Relaxed structures: LuNbO4

In LuNbO4, a fraction x of the O atoms was replaced by S. Every composition used one cell of 12 atoms with 8 of these sites, and the atoms and the lattice relaxed.

Lu2Nb2S3O5 (P1), relaxed in PBEsol:
12
Lattice="4.2016 -6.2304 0.399 3.2299 5.6022 -0.0779 -3.4347 0.1391 4.0713" pbc="T T T"
O 4.082 2.026 0.515
Lu 3.442 -4.41 0.951
S 0.468 -0.6 1.087
Nb 2.734 0.934 1.119
O 1.312 2.219 1.375
S 4.854 -0.615 1.595
S 2.78 -2.805 2.945
O 2.55 0.371 3.036
Lu 1.229 3.686 3.071
Nb 1.173 -1.101 3.338
O -0.628 -0.051 3.634
O -0.016 -2.589 3.689

LuNbS2O2 (C2), relaxed in PBEsol:
{"group": "C2", "cell": {"a": 7.88, "b": 12.505, "c": 5.356, "beta": 131.69}, "sites": [["Lu", "2a", 0, 0.8007, 0], ["Lu", "2b", 0, 0.1186, 0.5], ["Nb", "2a", 0, 0.443, 0], ["Nb", "2b", 0, 0.6074, 0.5], ["O", "4c", 0.1479, 0.6953, 0.4169], ["O", "4c", 0.1776, 0.5517, 0.9715], ["S", "4c", 0.13, 0.2953, 0.8831], ["S", "4c", 0.1945, 0.9728, 0.4015]]}

LuNbS3O (C2), relaxed in PBEsol:
{"group": "C2", "cell": {"a": 7.796, "b": 14.784, "c": 5.443, "beta": 132.46}, "sites": [["Lu", "2a", 0, 0.0888, 0], ["Lu", "2b", 0, 0.8166, 0.5], ["Nb", "2a", 0, 0.581, 0], ["Nb", "2b", 0, 0.4389, 0.5], ["O", "4c", 0.1795, 0.5461, 0.8863], ["S", "4c", 0.1579, 0.328, 0.8866], ["S", "4c", 0.1919, 0.971, 0.4931], ["S", "4c", 0.2115, 0.6922, 0.4285]]}
